Relaxed structures: Hf2PtS5Se

A uniaxial stress strained Hf2PtS5Se along [1-100]. Positive strain is tensile. The atoms and the rest of the lattice relaxed, so that the only stress is the imposed one.

Hf2PtS5Se (P3m1), relaxed in r2SCAN+D3(BJ):
{"group": "P3m1", "cell": {"a": 3.616, "c": 17.096}, "sites": [["Hf", "1a", 0, 0, 0.0012], ["Hf", "1a", 0, 0, 0.6586], ["Pt", "1a", 0, 0, 0.3361], ["S", "1b", "1/3", "2/3", 0.4057], ["S", "1b", "1/3", "2/3", 0.7429], ["S", "1c", "2/3", "1/3", 0.2665], ["S", "1c", "2/3", "1/3", 0.5742], ["S", "1c", "2/3", "1/3", 0.9182], ["Se", "1b", "1/3", "2/3", 0.0967]]}

Hf2PtS5Se (P3m1), relaxed in rVV10:
{"group": "P3m1", "cell": {"a": 3.668, "c": 17.024}, "sites": [["Hf", "1a", 0, 0, 0.0005], ["Hf", "1a", 0, 0, 0.6587], ["Pt", "1a", 0, 0, 0.3362], ["S", "1b", "1/3", "2/3", 0.4079], ["S", "1b", "1/3", "2/3", 0.7441], ["S", "1c", "2/3", "1/3", 0.2646], ["S", "1c", "2/3", "1/3", 0.5731], ["S", "1c", "2/3", "1/3", 0.9166], ["Se", "1b", "1/3", "2/3", 0.0983]]}

Hf2PtS5Se (P3m1), relaxed in r2SCAN+D3(BJ)-ATM:
{"group": "P3m1", "cell": {"a": 3.62, "c": 17.257}, "sites": [["Hf", "1a", 0, 0, 0.0008], ["Hf", "1a", 0, 0, 0.6589], ["Pt", "1a", 0, 0, 0.3361], ["S", "1b", "1/3", "2/3", 0.4051], ["S", "1b", "1/3", "2/3", 0.7425], ["S", "1c", "2/3", "1/3", 0.2671], ["S", "1c", "2/3", "1/3", 0.5754], ["S", "1c", "2/3", "1/3", 0.9186], ["Se", "1b", "1/3", "2/3", 0.0955]]}

Hf2PtS5Se (P3m1), relaxed in HSE06+D3(BJ):
{"group": "P3m1", "cell": {"a": 3.581, "c": 16.422}, "sites": [["Hf", "1a", 0, 0, 0.0026], ["Hf", "1a", 0, 0, 0.6576], ["Pt", "1a", 0, 0, 0.3355], ["S", "1b", "1/3", "2/3", 0.4072], ["S", "1b", "1/3", "2/3", 0.7459], ["S", "1c", "2/3", "1/3", 0.2639], ["S", "1c", "2/3", "1/3", 0.5693], ["S", "1c", "2/3", "1/3", 0.9156], ["Se", "1b", "1/3", "2/3", 0.1024]]}

Hf2PtS5Se (P3m1), -1% uniaxial strain along [1-100], relaxed in r2SCAN+D3(BJ):
{"group": "Cm", "cell": {"a": 6.201, "b": 3.624, "c": 17.139, "beta": 90.28}, "sites": [["Hf", "2a", 0.0005, 0, 0.3412], ["Hf", "2a", 0.4998, 0.5, 0.999], ["Pt", "2a", 0.4999, 0.5, 0.6639], ["S", "2a", 0.1663, 0.5, 0.0822], ["S", "2a", 0.1664, 0.5, 0.7338], ["S", "2a", 0.1675, 0.5, 0.4257], ["S", "2a", 0.3334, 0, 0.594], ["S", "2a", 0.3337, 0, 0.2568], ["Se", "2a", 0.3325, 0, 0.9034]]}

Hf2PtS5Se (P3m1), -1% uniaxial strain along [1-100], relaxed in rVV10:
{"group": "Cm", "cell": {"a": 6.29, "b": 3.676, "c": 17.072, "beta": 90.27}, "sites": [["Hf", "2a", 0, 0, 0.9996], ["Hf", "2a", 0.0003, 0, 0.3412], ["Pt", "2a", 0, 0, 0.6638], ["S", "2a", 0.1663, 0.5, 0.0837], ["S", "2a", 0.1665, 0.5, 0.7356], ["S", "2a", 0.1673, 0.5, 0.4268], ["S", "2a", 0.3335, 0, 0.5919], ["S", "2a", 0.3335, 0, 0.2556], ["Se", "2a", 0.3325, 0, 0.9018]]}

Hf2PtS5Se (P3m1), -1% uniaxial strain along [1-100], relaxed in r2SCAN+D3(BJ)-ATM:
{"group": "Cm", "cell": {"a": 6.207, "b": 3.628, "c": 17.303, "beta": 90.29}, "sites": [["Hf", "2a", 0.0006, 0, 0.3409], ["Hf", "2a", 0.4998, 0.5, 0.9993], ["Pt", "2a", 0.4999, 0.5, 0.6639], ["S", "2a", 0.1662, 0.5, 0.0817], ["S", "2a", 0.1664, 0.5, 0.7331], ["S", "2a", 0.1675, 0.5, 0.4246], ["S", "2a", 0.3335, 0, 0.5947], ["S", "2a", 0.3337, 0, 0.2572], ["Se", "2a", 0.3324, 0, 0.9046]]}

Hf2PtS5Se (P3m1), -1% uniaxial strain along [1-100], relaxed in HSE06+D3(BJ):
{"group": "Cm", "cell": {"a": 6.14, "b": 3.589, "c": 16.464, "beta": 90.29}, "sites": [["Hf", "2a", 0.0003, 0, 0.3421], ["Hf", "2a", 0.5, 0.5, 0.9976], ["Pt", "2a", 0.5, 0.5, 0.6645], ["S", "2a", 0.1664, 0.5, 0.7364], ["S", "2a", 0.1664, 0.5, 0.0849], ["S", "2a", 0.1673, 0.5, 0.4306], ["S", "2a", 0.3335, 0, 0.2537], ["S", "2a", 0.3336, 0, 0.5925], ["Se", "2a", 0.3326, 0, 0.8977]]}

Hf2PtS5Se (P3m1), +1% uniaxial strain along [1-100], relaxed in r2SCAN+D3(BJ):
{"group": "Cm", "cell": {"a": 6.326, "b": 3.609, "c": 17.047, "beta": 90.24}, "sites": [["Hf", "2a", 0.0003, 0, 0.3416], ["Hf", "2a", 0.4998, 0.5, 0.9987], ["Pt", "2a", 0.0001, 0, 0.664], ["S", "2a", 0.1669, 0.5, 0.2574], ["S", "2a", 0.1669, 0.5, 0.5946], ["S", "2a", 0.3329, 0, 0.0815], ["S", "2a", 0.3332, 0, 0.7333], ["S", "2a", 0.3338, 0, 0.4258], ["Se", "2a", 0.1661, 0.5, 0.9032]]}

Hf2PtS5Se (P3m1), +1% uniaxial strain along [1-100], relaxed in rVV10:
{"group": "Cm", "cell": {"a": 6.417, "b": 3.66, "c": 16.972, "beta": 90.23}, "sites": [["Hf", "2a", 0.0004, 0, 0.3415], ["Hf", "2a", 0.4999, 0.5, 0.9993], ["Pt", "2a", 0.5, 0.5, 0.6638], ["S", "2a", 0.1668, 0.5, 0.5924], ["S", "2a", 0.1671, 0.5, 0.2562], ["S", "2a", 0.3328, 0, 0.083], ["S", "2a", 0.3331, 0, 0.7352], ["S", "2a", 0.334, 0, 0.4269], ["Se", "2a", 0.1659, 0.5, 0.9016]]}

Hf2PtS5Se (P3m1), +1% uniaxial strain along [1-100], relaxed in r2SCAN+D3(BJ)-ATM:
{"group": "Cm", "cell": {"a": 6.332, "b": 3.613, "c": 17.207, "beta": 90.24}, "sites": [["Hf", "2a", 0.0003, 0, 0.3413], ["Hf", "2a", 0.4998, 0.5, 0.9989], ["Pt", "2a", 0.0001, 0, 0.664], ["S", "2a", 0.1669, 0.5, 0.2579], ["S", "2a", 0.1669, 0.5, 0.5952], ["S", "2a", 0.3329, 0, 0.081], ["S", "2a", 0.3332, 0, 0.7327], ["S", "2a", 0.3338, 0, 0.4247], ["Se", "2a", 0.1661, 0.5, 0.9044]]}

Hf2PtS5Se (P3m1), +1% uniaxial strain along [1-100], relaxed in HSE06+D3(BJ):
{"group": "Cm", "cell": {"a": 6.264, "b": 3.574, "c": 16.381, "beta": 90.26}, "sites": [["Hf", "2a", 0.0004, 0, 0.3425], ["Hf", "2a", 0.4998, 0.5, 0.9973], ["Pt", "2a", 0.5, 0.5, 0.6645], ["S", "2a", 0.1669, 0.5, 0.5931], ["S", "2a", 0.167, 0.5, 0.2544], ["S", "2a", 0.3329, 0, 0.0842], ["S", "2a", 0.333, 0, 0.7358], ["S", "2a", 0.334, 0, 0.4307], ["Se", "2a", 0.166, 0.5, 0.8976]]}

Hf2PtS5Se (P3m1), +2% uniaxial strain along [1-100], relaxed in r2SCAN+D3(BJ):
{"group": "Cm", "cell": {"a": 6.389, "b": 3.602, "c": 16.998, "beta": 90.45}, "sites": [["Hf", "2a", 0.0008, 0, 0.3418], ["Hf", "2a", 0.4996, 0.5, 0.9985], ["Pt", "2a", 0, 0, 0.664], ["S", "2a", 0.1672, 0.5, 0.5948], ["S", "2a", 0.1674, 0.5, 0.2577], ["S", "2a", 0.3324, 0, 0.0812], ["S", "2a", 0.3329, 0, 0.7331], ["S", "2a", 0.3344, 0, 0.4259], ["Se", "2a", 0.1655, 0.5, 0.9031]]}

Hf2PtS5Se (P3m1), +2% uniaxial strain along [1-100], relaxed in rVV10:
{"group": "Cm", "cell": {"a": 6.48, "b": 3.653, "c": 16.919, "beta": 90.43}, "sites": [["Hf", "2a", 0.0008, 0, 0.3417], ["Hf", "2a", 0.4998, 0.5, 0.9992], ["Pt", "2a", 0, 0, 0.6638], ["S", "2a", 0.1671, 0.5, 0.5926], ["S", "2a", 0.1675, 0.5, 0.2565], ["S", "2a", 0.3321, 0, 0.0827], ["S", "2a", 0.3329, 0, 0.735], ["S", "2a", 0.3345, 0, 0.427], ["Se", "2a", 0.1653, 0.5, 0.9014]]}

Hf2PtS5Se (P3m1), +2% uniaxial strain along [1-100], relaxed in r2SCAN+D3(BJ)-ATM:
{"group": "Cm", "cell": {"a": 6.395, "b": 3.606, "c": 17.156, "beta": 90.44}, "sites": [["Hf", "2a", 0.0007, 0, 0.3415], ["Hf", "2a", 0.4995, 0.5, 0.9988], ["Pt", "2a", 0, 0, 0.664], ["S", "2a", 0.1672, 0.5, 0.5955], ["S", "2a", 0.1674, 0.5, 0.2582], ["S", "2a", 0.3324, 0, 0.0806], ["S", "2a", 0.3329, 0, 0.7325], ["S", "2a", 0.3343, 0, 0.4248], ["Se", "2a", 0.1656, 0.5, 0.9042]]}

Hf2PtS5Se (P3m1), +2% uniaxial strain along [1-100], relaxed in HSE06+D3(BJ):
{"group": "Cm", "cell": {"a": 6.326, "b": 3.567, "c": 16.336, "beta": 90.49}, "sites": [["Hf", "2a", 0.0009, 0, 0.3427], ["Hf", "2a", 0.4995, 0.5, 0.9972], ["Pt", "2a", 0.5, 0.5, 0.6645], ["S", "2a", 0.1672, 0.5, 0.5934], ["S", "2a", 0.1674, 0.5, 0.2547], ["S", "2a", 0.3324, 0, 0.0839], ["S", "2a", 0.3327, 0, 0.7355], ["S", "2a", 0.3346, 0, 0.4307], ["Se", "2a", 0.1653, 0.5, 0.8975]]}

Hf2PtS5Se (P3m1), +2% uniaxial strain along [1-100], other dimensions held, relaxed in r2SCAN+D3(BJ):
{"group": "Cm", "cell": {"a": 6.389, "b": 3.616, "c": 17.093, "beta": 90.0}, "sites": [["Hf", "2a", 0.0016, 0, 0.3418], ["Hf", "2a", 0.4985, 0.5, 0.9984], ["Pt", "2a", 0.0002, 0, 0.664], ["S", "2a", 0.1684, 0.5, 0.5954], ["S", "2a", 0.1696, 0.5, 0.2584], ["S", "2a", 0.33, 0, 0.0805], ["S", "2a", 0.332, 0, 0.7326], ["S", "2a", 0.3337, 0, 0.4253], ["Se", "2a", 0.1661, 0.5, 0.9036]]}

Hf2PtS5Se (P3m1), +2% uniaxial strain along [1-100], other dimensions held, relaxed in rVV10:
{"group": "Cm", "cell": {"a": 6.48, "b": 3.668, "c": 17.025, "beta": 90.0}, "sites": [["Hf", "2a", 0.0014, 0, 0.3417], ["Hf", "2a", 0.4986, 0.5, 0.9991], ["Pt", "2a", 0.0005, 0, 0.6639], ["S", "2a", 0.1685, 0.5, 0.5932], ["S", "2a", 0.1694, 0.5, 0.2572], ["S", "2a", 0.3297, 0, 0.082], ["S", "2a", 0.3324, 0, 0.7345], ["S", "2a", 0.3337, 0, 0.4263], ["Se", "2a", 0.1657, 0.5, 0.9021]]}

Hf2PtS5Se (P3m1), +2% uniaxial strain along [1-100], other dimensions held, relaxed in r2SCAN+D3(BJ)-ATM:
{"group": "Cm", "cell": {"a": 6.395, "b": 3.62, "c": 17.256, "beta": 90.0}, "sites": [["Hf", "2a", 0.0016, 0, 0.3415], ["Hf", "2a", 0.4986, 0.5, 0.9987], ["Pt", "2a", 0.0001, 0, 0.664], ["S", "2a", 0.1682, 0.5, 0.596], ["S", "2a", 0.1696, 0.5, 0.2589], ["S", "2a", 0.3301, 0, 0.08], ["S", "2a", 0.3319, 0, 0.7319], ["S", "2a", 0.3338, 0, 0.4242], ["Se", "2a", 0.1662, 0.5, 0.9049]]}

Hf2PtS5Se (P3m1), +2% uniaxial strain along [1-100], other dimensions held, relaxed in HSE06+D3(BJ):
{"group": "Cm", "cell": {"a": 6.327, "b": 3.581, "c": 16.423, "beta": 90.0}, "sites": [["Hf", "2a", 0.0016, 0, 0.3426], ["Hf", "2a", 0.4981, 0.5, 0.9973], ["Pt", "2a", 0.0004, 0, 0.6645], ["S", "2a", 0.1687, 0.5, 0.5939], ["S", "2a", 0.1697, 0.5, 0.2552], ["S", "2a", 0.3298, 0, 0.0834], ["S", "2a", 0.332, 0, 0.735], ["S", "2a", 0.3338, 0, 0.43], ["Se", "2a", 0.1659, 0.5, 0.8982]]}
